Relaxed structures: NbC

Shear strain was applied to NbC between [110] and [001]. The strain is the decrease of the right angle between them, in hundredths of a radian. Only the atoms relaxed in the strained cells.

NbC (Fm-3m), relaxed in vdW-DF3-opt1 (Quantum ESPRESSO):
{"group": "Fm-3m", "cell": {"a": 4.468}, "sites": [["C", "4b", 0, 0, 0.5], ["Nb", "4a", 0, 0, 0]]}

NbC (Fm-3m), relaxed in sX-LDA (VASP):
{"group": "Fm-3m", "cell": {"a": 4.436}, "sites": [["C", "4b", 0, 0, 0.5], ["Nb", "4a", 0, 0, 0]]}

NbC (Fm-3m), +1.8% shear strain between [110] and [001], relaxed in r2SCAN (our DFT code):
{"group": "C2/m", "cell": {"a": 5.442, "b": 3.169, "c": 3.169, "beta": 124.58}, "sites": [["C", "2d", 0, 0.5, 0.5], ["Nb", "2a", 0, 0, 0]]}

NbC (Fm-3m), +1.8% shear strain between [110] and [001], relaxed in PBEsol (our DFT code):
{"group": "C2/m", "cell": {"a": 5.404, "b": 3.147, "c": 3.147, "beta": 124.58}, "sites": [["C", "2d", 0, 0.5, 0.5], ["Nb", "2a", 0, 0, 0]]}

NbC (Fm-3m), +1.8% shear strain between [110] and [001], relaxed in BLYP (Quantum ESPRESSO):
{"group": "C2/m", "cell": {"a": 5.511, "b": 3.209, "c": 3.209, "beta": 124.58}, "sites": [["C", "2d", 0, 0.5, 0.5], ["Nb", "2a", 0, 0, 0]]}

NbC (Fm-3m), +1.8% shear strain between [110] and [001], relaxed in vdW-DF3-opt1 (Quantum ESPRESSO):
{"group": "C2/m", "cell": {"a": 5.425, "b": 3.159, "c": 3.159, "beta": 124.58}, "sites": [["C", "2d", 0, 0.5, 0.5], ["Nb", "2a", 0, 0, 0]]}

NbC (Fm-3m), +1.8% shear strain between [110] and [001], relaxed in rSCAN (VASP):
{"group": "C2/m", "cell": {"a": 5.432, "b": 3.163, "c": 3.163, "beta": 124.58}, "sites": [["C", "2d", 0, 0.5, 0.5], ["Nb", "2a", 0, 0, 0]]}

NbC (Fm-3m), +1.8% shear strain between [110] and [001], relaxed in HSE06 (our DFT code):
{"group": "C2/m", "cell": {"a": 5.407, "b": 3.148, "c": 3.149, "beta": 124.58}, "sites": [["C", "2d", 0, 0.5, 0.5], ["Nb", "2a", 0, 0, 0]]}

NbC (Fm-3m), +1.8% shear strain between [110] and [001], relaxed in rev-vdW-DF2 (CP2K):
{"group": "C2/m", "cell": {"a": 5.453, "b": 3.175, "c": 3.175, "beta": 124.58}, "sites": [["C", "2d", 0, 0.5, 0.5], ["Nb", "2a", 0, 0, 0]]}

NbC (Fm-3m), +3.6% shear strain between [110] and [001], relaxed in r2SCAN (our DFT code):
{"group": "C2/m", "cell": {"a": 5.396, "b": 3.169, "c": 3.17, "beta": 123.88}, "sites": [["C", "2d", 0, 0.5, 0.5], ["Nb", "2a", 0, 0, 0]]}

NbC (Fm-3m), +3.6% shear strain between [110] and [001], relaxed in PBEsol (our DFT code):
{"group": "C2/m", "cell": {"a": 5.358, "b": 3.147, "c": 3.147, "beta": 123.88}, "sites": [["C", "2d", 0, 0.5, 0.5], ["Nb", "2a", 0, 0, 0]]}

NbC (Fm-3m), +3.6% shear strain between [110] and [001], relaxed in BLYP (Quantum ESPRESSO):
{"group": "C2/m", "cell": {"a": 5.464, "b": 3.209, "c": 3.209, "beta": 123.88}, "sites": [["C", "2d", 0, 0.5, 0.5], ["Nb", "2a", 0, 0, 0]]}

NbC (Fm-3m), +3.6% shear strain between [110] and [001], relaxed in vdW-DF3-opt1 (Quantum ESPRESSO):
{"group": "C2/m", "cell": {"a": 5.379, "b": 3.159, "c": 3.16, "beta": 123.88}, "sites": [["C", "2d", 0, 0.5, 0.5], ["Nb", "2a", 0, 0, 0]]}

NbC (Fm-3m), +3.6% shear strain between [110] and [001], relaxed in rSCAN (VASP):
{"group": "C2/m", "cell": {"a": 5.386, "b": 3.163, "c": 3.164, "beta": 123.88}, "sites": [["C", "2d", 0, 0.5, 0.5], ["Nb", "2a", 0, 0, 0]]}

NbC (Fm-3m), +3.6% shear strain between [110] and [001], relaxed in HSE06 (our DFT code):
{"group": "C2/m", "cell": {"a": 5.361, "b": 3.148, "c": 3.149, "beta": 123.88}, "sites": [["C", "2d", 0, 0.5, 0.5], ["Nb", "2a", 0, 0, 0]]}

NbC (Fm-3m), +3.6% shear strain between [110] and [001], relaxed in rev-vdW-DF2 (CP2K):
{"group": "C2/m", "cell": {"a": 5.406, "b": 3.175, "c": 3.176, "beta": 123.88}, "sites": [["C", "2d", 0, 0.5, 0.5], ["Nb", "2a", 0, 0, 0]]}

NbC (Fm-3m), +5.4% shear strain between [110] and [001], relaxed in r2SCAN (our DFT code):
{"group": "C2/m", "cell": {"a": 5.35, "b": 3.169, "c": 3.17, "beta": 123.19}, "sites": [["C", "2d", 0, 0.5, 0.5], ["Nb", "2a", 0, 0, 0]]}

NbC (Fm-3m), +5.4% shear strain between [110] and [001], relaxed in PBEsol (our DFT code):
{"group": "C2/m", "cell": {"a": 5.311, "b": 3.147, "c": 3.148, "beta": 123.19}, "sites": [["C", "2d", 0, 0.5, 0.5], ["Nb", "2a", 0, 0, 0]]}

NbC (Fm-3m), +5.4% shear strain between [110] and [001], relaxed in BLYP (Quantum ESPRESSO):
{"group": "C2/m", "cell": {"a": 5.417, "b": 3.209, "c": 3.21, "beta": 123.19}, "sites": [["C", "2d", 0, 0.5, 0.5], ["Nb", "2a", 0, 0, 0]]}

NbC (Fm-3m), +5.4% shear strain between [110] and [001], relaxed in vdW-DF3-opt1 (Quantum ESPRESSO):
{"group": "C2/m", "cell": {"a": 5.333, "b": 3.159, "c": 3.16, "beta": 123.19}, "sites": [["C", "2d", 0, 0.5, 0.5], ["Nb", "2a", 0, 0, 0]]}

NbC (Fm-3m), +5.4% shear strain between [110] and [001], relaxed in rSCAN (VASP):
{"group": "C2/m", "cell": {"a": 5.339, "b": 3.163, "c": 3.164, "beta": 123.19}, "sites": [["C", "2d", 0, 0.5, 0.5], ["Nb", "2a", 0, 0, 0]]}

NbC (Fm-3m), +5.4% shear strain between [110] and [001], relaxed in sX-LDA (VASP):
{"group": "C2/m", "cell": {"a": 5.295, "b": 3.137, "c": 3.138, "beta": 123.19}, "sites": [["C", "2d", 0, 0.5, 0.5], ["Nb", "2a", 0, 0, 0]]}

NbC (Fm-3m), +5.4% shear strain between [110] and [001], relaxed in HSE06 (our DFT code):
{"group": "C2/m", "cell": {"a": 5.315, "b": 3.148, "c": 3.15, "beta": 123.19}, "sites": [["C", "2d", 0, 0.5, 0.5], ["Nb", "2a", 0, 0, 0]]}

NbC (Fm-3m), +5.4% shear strain between [110] and [001], relaxed in rev-vdW-DF2 (CP2K):
{"group": "C2/m", "cell": {"a": 5.36, "b": 3.175, "c": 3.176, "beta": 123.19}, "sites": [["C", "2d", 0, 0.5, 0.5], ["Nb", "2a", 0, 0, 0]]}
